Crystal record: Hf4Co2Ni2Si5Ge3 (Cm)

Hf4Co2Ni2Si5Ge3 was built from Ti2CoNiSi4 (Pm; itself made from NiSi by substitution) by replacing Ti by Hf, then replacing 37.5% of the Si by Ge in an ordered pattern.

How was it computed?
We optimised the atoms and lattice with plane-wave r2SCAN, keeping the symmetry. For comparison we relaxed it with the hybrid HSE06 and PBEsol.

Computing times, on virtual CPUs of a shared AMD EPYC server
Method | k-points | One run
r2SCAN | 6×6×6 | 4.1 min on 2 CPUs
PBEsol | 6×6×6 | 4.2 min on 1 CPU
r2SCAN (second run) | 6×6×6 | 2 min on 2 CPUs
HSE06 | 6×6×6 | 2.9 min on 16 CPUs
One run is the wall time to compute the 16-atom cell from scratch, at fixed geometry with those k-points, plus any analysis of its bands, orbitals and charges, which differs between methods.

The properties listed below are for a state with no moment on Co or Ni. HSE06 tends to make a metal's bands too wide and its moments too large, so a GGA is often nearer to measurement. The density of states is a broadened average over interpolated bands, and can be 20% or more from the value at the Fermi level itself.

Where are the atoms?
The crystal is monoclinic, Cm (No. 8), with a = 10.634 Å, b = 7.656 Å, c = 6.277 Å, β = 115.9°. Its sites are Si 4b (0.1220, 0.257, 0.110), 2a (0.8558, 0, 0.876), 2a (0.4189, 0, 0.918), 2a (0.8133, 0, 0.245); Ge 4b (0.1813, 0.230, 0.746), 2a (0.3111, 0, 0.247); Hf 2a (0.6072, 0, 0.416), 2a (0.0921, 0, 0.386), 4b (0.3932, 0.251, 0.591); Co 2a (0.6223, 0, 0.886), 2a (0.0834, 0, 0.903); Ni 4b (0.4013, 0.246, 0.114).

What does the calculation predict?
Method | Formation energy (eV/atom) | Volume per atom (Å³) | Density of states within 0.4 eV of E_F (states/eV per atom)
r2SCAN | −0.481 | 14.37 | 0.35
HSE06 | −0.482 | 14.37 | 0.27
PBEsol | −0.605 | 14.21 | 0.38

It has no band gap in r2SCAN. It has none in HSE06 either.

What is known of its stability?
At 0 K, the machine-learned potential SevenNet-l3i5 finds it unstable against strain. Its r2SCAN energy of mixing from Hf2CoNiSi4 and Hf2CoNiGe4 in the Pm structure is +11 meV/atom.